Relaxed structures: MgTe

In MgTe, one Te atom in 18 was replaced by P, S or Sb. All runs used one cell of 36 atoms, in which the atoms and the lattice relaxed.

S substituting for Te in MgTe (P63mc), 1 in 18, relaxed in PBEsol (VASP):
{"group": "R3m", "cell": {"a": 13.592, "c": 22.064}, "sites": [["Mg", "3a", 0, 0, 0.2216], ["Mg", "3a", 0, 0, 0.5551], ["Mg", "3a", 0, 0, 0.8998], ["Mg", "9b", 0.202, 0.101, 0.0489], ["Mg", "9b", 0.2217, 0.4434, 0.0542], ["Mg", "9b", 0.2218, 0.1109, 0.7231], ["Mg", "18c", 0.0023, 0.335, 0.8873], ["S", "3a", 0, 0, 0.013], ["Te", "3a", 0, 0, 0.3472], ["Te", "3a", 0, 0, 0.6808], ["Te", "9b", 0.2183, 0.1092, 0.8499], ["Te", "9b", 0.2194, 0.1097, 0.1759], ["Te", "9b", 0.2222, 0.1111, 0.5135], ["Te", "18c", 0.0038, 0.3357, 0.6804]]}

Sb substituting for Te in MgTe (P63mc), 1 in 18, spin-polarized, relaxed in PBEsol (VASP):
{"group": "R3m", "cell": {"a": 13.644, "c": 22.426}, "sites": [["Mg", "3a", 0, 0, 0.2225], ["Mg", "3a", 0, 0, 0.5538], ["Mg", "3a", 0, 0, 0.8857], ["Mg", "9b", 0.22, 0.11, 0.0577], ["Mg", "9b", 0.222, 0.444, 0.0551], ["Mg", "9b", 0.2221, 0.4442, 0.3866], ["Mg", "18c", 0.0018, 0.334, 0.5549], ["Sb", "3a", 0, 0, 0.009], ["Te", "3a", 0, 0, 0.3473], ["Te", "3a", 0, 0, 0.6785], ["Te", "9b", 0.2217, 0.4434, 0.5107], ["Te", "9b", 0.2218, 0.4437, 0.1799], ["Te", "9b", 0.222, 0.4439, 0.8485], ["Te", "18c", 0.0017, 0.3349, 0.6797]]}
